Relaxed structures: Ba2In2O5

Biaxial strain was applied to Ba2In2O5 in the (001) plane. Positive strain is tensile. The atoms and the rest of the lattice relaxed, so that the only stress is the imposed one.

Ba2In2O5 (Ima2), relaxed in MS-B86bl (VASP):
{"group": "Ima2", "cell": {"a": 16.787, "b": 6.216, "c": 6.045}, "sites": [["Ba", "8c", 0.1087, 0.5181, 0.4998], ["In", "4a", 0, 0, 0.5054], ["In", "4b", 0.25, 0.0668, 0.4724], ["O", "4b", 0.25, 0.1294, 0.1279], ["O", "8c", 0.0088, 0.2453, 0.2511], ["O", "8c", 0.1376, 0.557, 0.029]]}

Ba2In2O5 (Ima2), -1% biaxial strain in the (001) plane, relaxed in PBEsol (our DFT code):
{"group": "Ima2", "cell": {"a": 16.364, "b": 6.074, "c": 6.008}, "sites": [["Ba", "8c", 0.1087, 0.5158, 0.4962], ["In", "4a", 0, 0, 0.5031], ["In", "4b", 0.25, 0.0634, 0.4733], ["O", "4b", 0.25, 0.1307, 0.1322], ["O", "8c", 0.0095, 0.2443, 0.2484], ["O", "8c", 0.1369, 0.5604, 0.0337]]}

Ba2In2O5 (Ima2), -1% biaxial strain in the (001) plane, relaxed in MS-B86bl (VASP):
{"group": "Ima2", "cell": {"a": 16.621, "b": 6.154, "c": 6.095}, "sites": [["Ba", "8c", 0.1088, 0.0163, 0.0022], ["In", "4a", 0, 0, 0.4955], ["In", "4b", 0.25, 0.5647, 0.0282], ["O", "4b", 0.25, 0.6312, 0.3684], ["O", "8c", 0.0093, 0.7449, 0.2499], ["O", "8c", 0.1372, 0.0588, 0.4691]]}

Ba2In2O5 (Ima2), +1% biaxial strain in the (001) plane, relaxed in PBEsol (our DFT code):
{"group": "Ima2", "cell": {"a": 16.695, "b": 6.197, "c": 5.904}, "sites": [["Ba", "8c", 0.1086, 0.5191, 0.501], ["In", "4a", 0, 0, 0.5056], ["In", "4b", 0.25, 0.0656, 0.4735], ["O", "4b", 0.25, 0.1287, 0.1239], ["O", "8c", 0.0086, 0.2454, 0.2513], ["O", "8c", 0.1376, 0.5578, 0.0288]]}

Ba2In2O5 (Ima2), +1% biaxial strain in the (001) plane, relaxed in MS-B86bl (VASP):
{"group": "Ima2", "cell": {"a": 16.957, "b": 6.278, "c": 5.997}, "sites": [["Ba", "8c", 0.1088, 0.5195, 0.5015], ["In", "4a", 0, 0, 0.506], ["In", "4b", 0.25, 0.0679, 0.4732], ["O", "4b", 0.25, 0.1286, 0.1247], ["O", "8c", 0.0082, 0.2457, 0.2519], ["O", "8c", 0.1381, 0.5555, 0.0273]]}

Ba2In2O5 (Ima2), +2% biaxial strain in the (001) plane, relaxed in r2SCAN (our DFT code):
{"group": "Ima2", "cell": {"a": 17.041, "b": 6.258, "c": 5.887}, "sites": [["Ba", "8c", 0.109, 0.0183, 0.9963], ["In", "4a", 0, 0, 0.493], ["In", "4b", 0.25, 0.566, 0.0264], ["O", "4b", 0.25, 0.6309, 0.3767], ["O", "8c", 0.0071, 0.7466, 0.2463], ["O", "8c", 0.1382, 0.0511, 0.4767]]}

Ba2In2O5 (Ima2), +2% biaxial strain in the (001) plane, relaxed in PBEsol (our DFT code):
{"group": "Ima2", "cell": {"a": 16.86, "b": 6.258, "c": 5.855}, "sites": [["Ba", "8c", 0.1086, 0.5206, 0.503], ["In", "4a", 0, 0, 0.5068], ["In", "4b", 0.25, 0.0669, 0.4736], ["O", "4b", 0.25, 0.1279, 0.1199], ["O", "8c", 0.0081, 0.2458, 0.2526], ["O", "8c", 0.1381, 0.5565, 0.027]]}

Ba2In2O5 (Ima2), +2% biaxial strain in the (001) plane, relaxed in MS-B86bl (VASP):
{"group": "Ima2", "cell": {"a": 17.125, "b": 6.34, "c": 5.951}, "sites": [["Ba", "8c", 0.1089, 0.5208, 0.5029], ["In", "4a", 0, 0, 0.5066], ["In", "4b", 0.25, 0.0684, 0.4736], ["O", "4b", 0.25, 0.1285, 0.1217], ["O", "8c", 0.0076, 0.246, 0.2526], ["O", "8c", 0.1385, 0.5545, 0.0261]]}

Ba2In2O5 (Ima2), +2% biaxial strain in the (001) plane, other dimensions held, relaxed in r2SCAN (our DFT code):
{"group": "Ima2", "cell": {"a": 17.041, "b": 6.258, "c": 5.982}, "sites": [["Ba", "8c", 0.1088, 0.5183, 0.503], ["In", "4a", 0, 0, 0.5065], ["In", "4b", 0.25, 0.067, 0.4725], ["O", "4b", 0.25, 0.1324, 0.1272], ["O", "8c", 0.0069, 0.2466, 0.2533], ["O", "8c", 0.1381, 0.5509, 0.0232]]}

Ba2In2O5 (Ima2), +2% biaxial strain in the (001) plane, other dimensions held, relaxed in PBEsol (our DFT code):
{"group": "Ima2", "cell": {"a": 16.86, "b": 6.258, "c": 5.955}, "sites": [["Ba", "8c", 0.1084, 0.5206, 0.5016], ["In", "4a", 0, 0, 0.5059], ["In", "4b", 0.25, 0.0679, 0.4726], ["O", "4b", 0.25, 0.1293, 0.1241], ["O", "8c", 0.0079, 0.2456, 0.2518], ["O", "8c", 0.1381, 0.5563, 0.0279]]}

Ba2In2O5 (Ima2), +2% biaxial strain in the (001) plane, other dimensions held, relaxed in MS-B86bl (VASP):
{"group": "Ima2", "cell": {"a": 17.125, "b": 6.34, "c": 6.045}, "sites": [["Ba", "8c", 0.1086, 0.521, 0.5026], ["In", "4a", 0, 0, 0.5064], ["In", "4b", 0.25, 0.0693, 0.4717], ["O", "4b", 0.25, 0.1299, 0.1247], ["O", "8c", 0.0074, 0.2461, 0.2527], ["O", "8c", 0.1385, 0.5543, 0.026]]}
